Relaxed structures: La2WO6

Biaxial strain was applied to La2WO6 in the (001) plane. Positive strain is tensile. The atoms and the rest of the lattice relaxed, so that the only stress is the imposed one.

La2WO6 (Pmn21), relaxed in r2SCAN (our DFT code):
{"group": "Pmn2_1", "cell": {"a": 16.58, "b": 8.889, "c": 5.529}, "sites": [["La", "2a", 0, 0.4628, 0.906], ["La", "2a", 0, 0.7893, 0.3219], ["La", "4b", 0.1599, 0.494, 0.4125], ["La", "4b", 0.1811, 0.1589, 0.943], ["O", "2a", 0, 0.0518, 0.4436], ["O", "2a", 0, 0.4923, 0.4474], ["O", "4b", 0.0793, 0.2882, 0.1802], ["O", "4b", 0.0837, 0.286, 0.6625], ["O", "4b", 0.0957, 0.6259, 0.0759], ["O", "4b", 0.0996, 0.7291, 0.6342], ["O", "4b", 0.1108, 0.9172, 0.0554], ["O", "4b", 0.2296, 0.928, 0.7653], ["O", "4b", 0.2416, 0.7021, 0.1368], ["O", "4b", 0.2449, 0.6393, 0.6759], ["W", "2a", 0, 0.2507, 0.4264], ["W", "4b", 0.1681, 0.7702, 0.8949]]}

La2WO6 (Pmn21), relaxed in PBEsol (our DFT code):
{"group": "Pmn2_1", "cell": {"a": 16.474, "b": 8.815, "c": 5.497}, "sites": [["La", "2a", 0, 0.4637, 0.9044], ["La", "2a", 0, 0.7893, 0.3214], ["La", "4b", 0.1598, 0.4944, 0.4124], ["La", "4b", 0.1813, 0.1598, 0.9438], ["O", "2a", 0, 0.0518, 0.4413], ["O", "2a", 0, 0.4936, 0.4486], ["O", "4b", 0.0798, 0.291, 0.1767], ["O", "4b", 0.0845, 0.2872, 0.6625], ["O", "4b", 0.0947, 0.6272, 0.0797], ["O", "4b", 0.0989, 0.7274, 0.634], ["O", "4b", 0.1106, 0.9195, 0.0562], ["O", "4b", 0.23, 0.9297, 0.7648], ["O", "4b", 0.2419, 0.6997, 0.1386], ["O", "4b", 0.2453, 0.6401, 0.6748], ["W", "2a", 0, 0.253, 0.4252], ["W", "4b", 0.1682, 0.7702, 0.8954]]}

La2WO6 (Pmn21), relaxed in optB88-vdW (CP2K):
{"group": "Pmn2_1", "cell": {"a": 16.626, "b": 8.937, "c": 5.539}, "sites": [["La", "2a", 0, 0.4587, 0.9108], ["La", "2a", 0, 0.7909, 0.3178], ["La", "4b", 0.1598, 0.4948, 0.4136], ["La", "4b", 0.1814, 0.1579, 0.9427], ["O", "2a", 0, 0.0517, 0.4473], ["O", "2a", 0, 0.4925, 0.4452], ["O", "4b", 0.0795, 0.2866, 0.1817], ["O", "4b", 0.084, 0.2863, 0.6631], ["O", "4b", 0.0965, 0.6242, 0.0689], ["O", "4b", 0.1013, 0.7347, 0.6267], ["O", "4b", 0.1099, 0.9161, 0.0541], ["O", "4b", 0.232, 0.9274, 0.773], ["O", "4b", 0.2415, 0.702, 0.1397], ["O", "4b", 0.245, 0.6392, 0.677], ["W", "2a", 0, 0.2502, 0.428], ["W", "4b", 0.1684, 0.7698, 0.894]]}

La2WO6 (Pmn21), -0.75% biaxial strain in the (001) plane, relaxed in r2SCAN (our DFT code):
{"group": "Pmn2_1", "cell": {"a": 16.455, "b": 8.822, "c": 5.568}, "sites": [["La", "2a", 0, 0.4639, 0.9025], ["La", "2a", 0, 0.7893, 0.3219], ["La", "4b", 0.1599, 0.4935, 0.4125], ["La", "4b", 0.1812, 0.1595, 0.9422], ["O", "2a", 0, 0.0505, 0.4467], ["O", "2a", 0, 0.4922, 0.4472], ["O", "4b", 0.0795, 0.2877, 0.1804], ["O", "4b", 0.0841, 0.2861, 0.6614], ["O", "4b", 0.0953, 0.6259, 0.0779], ["O", "4b", 0.0982, 0.7273, 0.6383], ["O", "4b", 0.1103, 0.9185, 0.0547], ["O", "4b", 0.2295, 0.9288, 0.7643], ["O", "4b", 0.2418, 0.7018, 0.1349], ["O", "4b", 0.2447, 0.6392, 0.676], ["W", "2a", 0, 0.2509, 0.4254], ["W", "4b", 0.1678, 0.7701, 0.8948]]}

La2WO6 (Pmn21), -0.75% biaxial strain in the (001) plane, relaxed in PBEsol (our DFT code):
{"group": "Pmn2_1", "cell": {"a": 16.351, "b": 8.749, "c": 5.536}, "sites": [["La", "2a", 0, 0.465, 0.9007], ["La", "2a", 0, 0.7893, 0.3216], ["La", "4b", 0.1599, 0.4938, 0.4125], ["La", "4b", 0.1814, 0.1603, 0.9429], ["O", "2a", 0, 0.0505, 0.4451], ["O", "2a", 0, 0.4936, 0.4483], ["O", "4b", 0.08, 0.2905, 0.1769], ["O", "4b", 0.0849, 0.2872, 0.6614], ["O", "4b", 0.0944, 0.6271, 0.0816], ["O", "4b", 0.0975, 0.7255, 0.6383], ["O", "4b", 0.1102, 0.9208, 0.0556], ["O", "4b", 0.2298, 0.9304, 0.7636], ["O", "4b", 0.2422, 0.6995, 0.1366], ["O", "4b", 0.2451, 0.64, 0.6749], ["W", "2a", 0, 0.253, 0.4241], ["W", "4b", 0.1678, 0.7701, 0.8953]]}

La2WO6 (Pmn21), -0.75% biaxial strain in the (001) plane, relaxed in optB88-vdW (CP2K):
{"group": "Pmn2_1", "cell": {"a": 16.501, "b": 8.871, "c": 5.58}, "sites": [["La", "2a", 0, 0.4601, 0.9067], ["La", "2a", 0, 0.7913, 0.3182], ["La", "4b", 0.1599, 0.4941, 0.4134], ["La", "4b", 0.1815, 0.1584, 0.9416], ["O", "2a", 0, 0.051, 0.4511], ["O", "2a", 0, 0.4914, 0.4455], ["O", "4b", 0.0797, 0.2864, 0.1807], ["O", "4b", 0.0846, 0.286, 0.6613], ["O", "4b", 0.0961, 0.6244, 0.0727], ["O", "4b", 0.0989, 0.7324, 0.6332], ["O", "4b", 0.1095, 0.9176, 0.0541], ["O", "4b", 0.2313, 0.9281, 0.7698], ["O", "4b", 0.2417, 0.702, 0.1375], ["O", "4b", 0.2443, 0.6392, 0.677], ["W", "2a", 0, 0.2507, 0.4265], ["W", "4b", 0.1679, 0.7698, 0.894]]}

La2WO6 (Pmn21), -1.5% biaxial strain in the (001) plane, relaxed in r2SCAN (our DFT code):
{"group": "Pmn2_1", "cell": {"a": 16.331, "b": 8.755, "c": 5.609}, "sites": [["La", "2a", 0, 0.4656, 0.8982], ["La", "2a", 0, 0.7894, 0.3222], ["La", "4b", 0.16, 0.4929, 0.4125], ["La", "4b", 0.1813, 0.1601, 0.9413], ["O", "2a", 0, 0.0492, 0.4508], ["O", "2a", 0, 0.4921, 0.4466], ["O", "4b", 0.0798, 0.287, 0.1809], ["O", "4b", 0.0846, 0.2863, 0.6604], ["O", "4b", 0.095, 0.6259, 0.0801], ["O", "4b", 0.0967, 0.7249, 0.6429], ["O", "4b", 0.1098, 0.9199, 0.054], ["O", "4b", 0.229, 0.9296, 0.7625], ["O", "4b", 0.2421, 0.7018, 0.1328], ["O", "4b", 0.2444, 0.6391, 0.6761], ["W", "2a", 0, 0.2509, 0.4244], ["W", "4b", 0.1674, 0.7701, 0.8947]]}

La2WO6 (Pmn21), -1.5% biaxial strain in the (001) plane, relaxed in PBEsol (our DFT code):
{"group": "Pmn2_1", "cell": {"a": 16.227, "b": 8.683, "c": 5.577}, "sites": [["La", "2a", 0, 0.4668, 0.8963], ["La", "2a", 0, 0.7894, 0.322], ["La", "4b", 0.16, 0.4932, 0.4125], ["La", "4b", 0.1815, 0.1609, 0.9419], ["O", "2a", 0, 0.0492, 0.4497], ["O", "2a", 0, 0.4935, 0.4476], ["O", "4b", 0.0802, 0.2898, 0.1772], ["O", "4b", 0.0853, 0.2875, 0.6603], ["O", "4b", 0.0941, 0.627, 0.0837], ["O", "4b", 0.0959, 0.7229, 0.6431], ["O", "4b", 0.1096, 0.9221, 0.055], ["O", "4b", 0.2293, 0.9312, 0.7616], ["O", "4b", 0.2425, 0.6995, 0.1345], ["O", "4b", 0.2447, 0.6399, 0.675], ["W", "2a", 0, 0.253, 0.423], ["W", "4b", 0.1675, 0.77, 0.8952]]}

La2WO6 (Pmn21), -1.5% biaxial strain in the (001) plane, relaxed in optB88-vdW (CP2K):
{"group": "Pmn2_1", "cell": {"a": 16.377, "b": 8.804, "c": 5.619}, "sites": [["La", "2a", 0, 0.4593, 0.9046], ["La", "2a", 0, 0.791, 0.3171], ["La", "4b", 0.1599, 0.4938, 0.4134], ["La", "4b", 0.1819, 0.1591, 0.9411], ["O", "2a", 0, 0.049, 0.4553], ["O", "2a", 0, 0.4916, 0.4451], ["O", "4b", 0.0799, 0.2854, 0.1817], ["O", "4b", 0.0849, 0.2858, 0.6606], ["O", "4b", 0.096, 0.6235, 0.0721], ["O", "4b", 0.0981, 0.7331, 0.6348], ["O", "4b", 0.1089, 0.919, 0.0526], ["O", "4b", 0.2321, 0.9287, 0.7715], ["O", "4b", 0.2419, 0.7019, 0.1362], ["O", "4b", 0.2441, 0.6389, 0.6774], ["W", "2a", 0, 0.2499, 0.4261], ["W", "4b", 0.1676, 0.77, 0.8937]]}

La2WO6 (Pmn21), -2.25% biaxial strain in the (001) plane, relaxed in r2SCAN (our DFT code):
{"group": "Pmn2_1", "cell": {"a": 16.207, "b": 8.689, "c": 5.651}, "sites": [["La", "2a", 0, 0.4681, 0.893], ["La", "2a", 0, 0.7894, 0.3226], ["La", "4b", 0.1601, 0.4923, 0.4123], ["La", "4b", 0.1813, 0.1609, 0.9404], ["O", "2a", 0, 0.0478, 0.4558], ["O", "2a", 0, 0.4919, 0.4458], ["O", "4b", 0.08, 0.286, 0.1817], ["O", "4b", 0.085, 0.2866, 0.6596], ["O", "4b", 0.0947, 0.6259, 0.0826], ["O", "4b", 0.0949, 0.7219, 0.6481], ["O", "4b", 0.1092, 0.9212, 0.0534], ["O", "4b", 0.2282, 0.9305, 0.7598], ["O", "4b", 0.2424, 0.7021, 0.1303], ["O", "4b", 0.244, 0.639, 0.6761], ["W", "2a", 0, 0.2507, 0.4234], ["W", "4b", 0.167, 0.7701, 0.8946]]}

La2WO6 (Pmn21), -2.25% biaxial strain in the (001) plane, relaxed in PBEsol (our DFT code):
{"group": "Pmn2_1", "cell": {"a": 16.103, "b": 8.617, "c": 5.619}, "sites": [["La", "2a", 0, 0.4692, 0.891], ["La", "2a", 0, 0.7894, 0.3223], ["La", "4b", 0.1601, 0.4926, 0.4123], ["La", "4b", 0.1815, 0.1616, 0.9409], ["O", "2a", 0, 0.0476, 0.4552], ["O", "2a", 0, 0.4934, 0.4469], ["O", "4b", 0.0804, 0.2888, 0.1781], ["O", "4b", 0.0857, 0.2877, 0.6595], ["O", "4b", 0.0938, 0.6269, 0.0858], ["O", "4b", 0.0941, 0.72, 0.6482], ["O", "4b", 0.109, 0.9233, 0.0543], ["O", "4b", 0.2287, 0.9319, 0.7592], ["O", "4b", 0.2427, 0.6998, 0.1321], ["O", "4b", 0.2444, 0.6397, 0.6751], ["W", "2a", 0, 0.2526, 0.422], ["W", "4b", 0.167, 0.77, 0.8951]]}

La2WO6 (Pmn21), -2.25% biaxial strain in the (001) plane, relaxed in optB88-vdW (CP2K):
{"group": "Pmn2_1", "cell": {"a": 16.252, "b": 8.737, "c": 5.658}, "sites": [["La", "2a", 0, 0.4599, 0.9022], ["La", "2a", 0, 0.7914, 0.3165], ["La", "4b", 0.1599, 0.4941, 0.4133], ["La", "4b", 0.1822, 0.1601, 0.9405], ["O", "2a", 0, 0.0482, 0.4579], ["O", "2a", 0, 0.4928, 0.4457], ["O", "4b", 0.0801, 0.2856, 0.1825], ["O", "4b", 0.0853, 0.2862, 0.6599], ["O", "4b", 0.0957, 0.6239, 0.0729], ["O", "4b", 0.0974, 0.7332, 0.6368], ["O", "4b", 0.1084, 0.921, 0.0507], ["O", "4b", 0.233, 0.9294, 0.7723], ["O", "4b", 0.242, 0.7021, 0.1348], ["O", "4b", 0.2439, 0.6385, 0.6782], ["W", "2a", 0, 0.2503, 0.4256], ["W", "4b", 0.1674, 0.7705, 0.8933]]}

La2WO6 (Pmn21), -2.25% biaxial strain in the (001) plane, other dimensions held, relaxed in r2SCAN (our DFT code):
{"group": "Pmn2_1", "cell": {"a": 16.207, "b": 8.689, "c": 5.529}, "sites": [["La", "2a", 0, 0.4628, 0.9002], ["La", "2a", 0, 0.7904, 0.3172], ["La", "4b", 0.1598, 0.4932, 0.4139], ["La", "4b", 0.1816, 0.1597, 0.9393], ["O", "2a", 0, 0.0455, 0.462], ["O", "2a", 0, 0.492, 0.4452], ["O", "4b", 0.0798, 0.2846, 0.1797], ["O", "4b", 0.0851, 0.2853, 0.6613], ["O", "4b", 0.0955, 0.6245, 0.0754], ["O", "4b", 0.0977, 0.7296, 0.6356], ["O", "4b", 0.1087, 0.9208, 0.0527], ["O", "4b", 0.233, 0.9299, 0.7707], ["O", "4b", 0.2421, 0.699, 0.1364], ["O", "4b", 0.2448, 0.6394, 0.6753], ["W", "2a", 0, 0.2475, 0.4251], ["W", "4b", 0.168, 0.7704, 0.8941]]}

La2WO6 (Pmn21), -2.25% biaxial strain in the (001) plane, other dimensions held, relaxed in PBEsol (our DFT code):
{"group": "Pmn2_1", "cell": {"a": 16.103, "b": 8.617, "c": 5.497}, "sites": [["La", "2a", 0, 0.4633, 0.8986], ["La", "2a", 0, 0.7906, 0.3162], ["La", "4b", 0.1598, 0.4936, 0.4138], ["La", "4b", 0.1819, 0.1603, 0.9399], ["O", "2a", 0, 0.0454, 0.4616], ["O", "2a", 0, 0.4935, 0.4466], ["O", "4b", 0.0802, 0.2873, 0.1762], ["O", "4b", 0.0858, 0.2863, 0.6613], ["O", "4b", 0.0946, 0.6255, 0.0783], ["O", "4b", 0.0973, 0.7288, 0.6345], ["O", "4b", 0.1082, 0.9231, 0.0524], ["O", "4b", 0.2341, 0.9313, 0.7723], ["O", "4b", 0.2424, 0.6964, 0.1384], ["O", "4b", 0.2451, 0.64, 0.6744], ["W", "2a", 0, 0.2494, 0.4238], ["W", "4b", 0.168, 0.7703, 0.8945]]}

La2WO6 (Pmn21), -2.25% biaxial strain in the (001) plane, other dimensions held, relaxed in optB88-vdW (CP2K):
{"group": "Pmn2_1", "cell": {"a": 16.252, "b": 8.737, "c": 5.539}, "sites": [["La", "2a", 0, 0.4501, 0.915], ["La", "2a", 0, 0.7906, 0.3076], ["La", "4b", 0.1593, 0.4945, 0.4155], ["La", "4b", 0.1834, 0.1575, 0.9378], ["O", "2a", 0, 0.042, 0.4717], ["O", "2a", 0, 0.4938, 0.4428], ["O", "4b", 0.0803, 0.2779, 0.1871], ["O", "4b", 0.085, 0.2844, 0.6654], ["O", "4b", 0.0968, 0.621, 0.0577], ["O", "4b", 0.1032, 0.7445, 0.6169], ["O", "4b", 0.1079, 0.9195, 0.0441], ["O", "4b", 0.2412, 0.9268, 0.7932], ["O", "4b", 0.2417, 0.6957, 0.1409], ["O", "4b", 0.2457, 0.6388, 0.6757], ["W", "2a", 0, 0.2425, 0.4317], ["W", "4b", 0.1694, 0.7697, 0.8907]]}
